Crystal record: MoPt8 (I4/mmm)

The starting structure is a calculated one, made by putting other elements into a structure from the Materials Project or the Crystallography Open Database and relaxing it with the learned potential PET-OMat.

VASP relaxed the cell in r2SCAN, with PBE PAW potentials (Mo_sv, Pt), a 450 eV cutoff, Gaussian smearing of 0.1 eV. A copy was also relaxed with the machine-learned potential PET-OMat-S.

Computing times, on virtual CPUs of a shared Intel Xeon server
Method | k-points | One run
r2SCAN (VASP) | 9×9×9 | not given
r2SCAN (GPAW) | 9×9×9 | 7.3 min on 8 CPUs
SCAN+rVV10 (VASP) | 9×9×9 | not given
PET-OMat-S | n/a | under 1 s on 1 CPU
One run is the wall time to compute the 9-atom cell from scratch, at fixed geometry with those k-points, plus any analysis of its bands, orbitals and charges, which differs between methods.

The density of states is a broadened average over interpolated bands, and can be 20% or more from the value at the Fermi level itself.

{"space_group": "I4/mmm (No. 139)", "abc_angstrom": [8.389, 8.389, 3.912], "angles": [90, 90, 90], "sites": [["Mo", "2a", 0, 0, 0], ["Pt", "8h", 0.3388, 0.3388, 0], ["Pt", "8i", 0, 0.3289, 0]]}

Method | Formation energy (eV/atom) | Volume per atom (Å³) | Bulk modulus (GPa) | Density of states at E_F (states/eV per atom)
r2SCAN | −0.195 | 15.29 | n/a | 0.95
PET-OMat-S | −0.206 | 15.52 | 247 | n/a

It has no band gap in r2SCAN, and the states at the Fermi level are mainly Pt d.

At 0 K, PET-OMat-S finds no imaginary vibration in a supercell of 72 atoms.